Relaxed structures: FeMoSi2

Films of FeMoSi2 with (100) faces were cut to different thicknesses. Each has the bulk's composition, and bare surfaces. Indices refer to the conventional cell of the ordered crystal (P21). The in-plane lattice was held at the bulk's, and all atoms relaxed.

The (100) surface of FeMoSi2 (P21), 9.3 Å film, spin-polarized, relaxed in PBEsol:
16
Lattice="4.621 0 0 0 4.6795 0 0 0 21.3216" pbc="T T F"
Mo 3.003 4.106 6.59
Si 0.718 3.198 6.691
Si 1.583 0.993 7.765
Fe 3.954 1.708 7.869
Si 3.902 3.926 8.779
Fe 1.666 3.092 8.911
Mo 0.64 0.744 10.118
Si 3.018 1.819 10.188
Si 0.707 3.138 11.134
Mo 2.951 4.213 11.204
Fe 3.977 1.865 12.41
Si 1.592 1.031 12.543
Fe 1.643 3.249 13.453
Si 3.893 3.964 13.556
Si 3.029 1.759 14.631
Mo 0.692 0.852 14.732

The (100) surface of FeMoSi2 (P21), 13.9 Å film, spin-polarized, relaxed in PBEsol:
24
Lattice="4.621 0 0 0 4.6795 0 0 0 25.9708" pbc="T T F"
Mo 2.992 4.096 6.586
Si 0.71 3.188 6.682
Si 1.573 0.98 7.771
Fe 3.948 1.713 7.863
Si 3.904 3.931 8.769
Fe 1.654 3.091 8.905
Mo 0.644 0.744 10.126
Si 3.03 1.841 10.193
Si 0.708 3.133 11.162
Mo 2.94 4.227 11.167
Fe 3.999 1.851 12.452
Si 1.626 1.038 12.565
Si 3.936 4.012 13.406
Fe 1.689 3.199 13.519
Mo 0.629 0.823 14.803
Si 3.018 1.917 14.808
Si 0.72 3.209 15.778
Mo 2.954 4.306 15.845
Fe 3.965 1.959 17.066
Si 1.593 1.119 17.202
Fe 1.637 3.337 18.108
Si 3.883 4.07 18.2
Si 3.02 1.862 19.288
Mo 0.682 0.954 19.385
